Relaxed structures: WMoSSe3

One point defect at a time was put into WMoSSe3: Se vacancy (site 1 of 3); S-on-Mo antisite; W-on-Mo antisite. The perfect cell has 24 atoms. Its lattice was held, and the atoms relaxed.

A neutral Se vacancy (site 1 of 3) in WMoSSe3 (P3m1), 24-atom cell, relaxed in PBE+D3(BJ) (GPAW):
{"group": "P3m1", "cell": {"a": 6.485, "c": 12.568}, "sites": [["Mo", "1c", "2/3", "1/3", 0.258], ["Mo", "3d", 0.1628, 0.3256, 0.2576], ["S", "1a", 0, 0, 0.3785], ["S", "3d", 0.0068, 0.5034, 0.3773], ["Se", "1c", "2/3", "1/3", 0.6123], ["Se", "1c", "2/3", "1/3", 0.8824], ["Se", "3d", 0.1663, 0.3326, 0.8826], ["Se", "3d", 0.1667, 0.3335, 0.6122], ["Se", "3d", 0.5009, 0.0018, 0.1226], ["W", "1a", 0, 0, 0.7471], ["W", "3d", 0.0002, 0.5001, 0.7475]]}

A neutral S-on-Mo antisite in WMoSSe3 (P3m1), 24-atom cell, spin-polarized, relaxed in PBE+D3(BJ) (GPAW):
{"group": "P3m1", "cell": {"a": 6.485, "c": 12.568}, "sites": [["Mo", "3d", 0.5012, 0.0025, 0.2507], ["S", "1a", 0, 0, 0.3185], ["S", "1b", "1/3", "2/3", 0.369], ["S", "3d", 0.3536, 0.1768, 0.3806], ["Se", "1a", 0, 0, 0.6112], ["Se", "1a", 0, 0, 0.8809], ["Se", "1b", "1/3", "2/3", 0.1177], ["Se", "3d", 0.0007, 0.5004, 0.6113], ["Se", "3d", 0.3358, 0.1679, 0.1152], ["Se", "3d", 0.5, 0.0001, 0.8815], ["W", "1b", "1/3", "2/3", 0.7464], ["W", "3d", 0.3338, 0.1669, 0.7462]]}

A neutral W-on-Mo antisite in WMoSSe3 (P3m1), 24-atom cell, relaxed in PBE+D3(BJ) (GPAW):
{"group": "P3m1", "cell": {"a": 6.485, "c": 12.568}, "sites": [["Mo", "3d", 0.001, 0.5005, 0.2571], ["S", "1b", "1/3", "2/3", 0.3784], ["S", "3d", 0.333, 0.1665, 0.3784], ["Se", "1a", 0, 0, 0.6123], ["Se", "1a", 0, 0, 0.8826], ["Se", "1b", "1/3", "2/3", 0.1217], ["Se", "3d", 0, 0.5, 0.8826], ["Se", "3d", 0, 0.5, 0.6123], ["Se", "3d", 0.3335, 0.1668, 0.122], ["W", "1a", 0, 0, 0.2577], ["W", "1b", "1/3", "2/3", 0.7475], ["W", "3d", 0.3334, 0.1667, 0.7475]]}
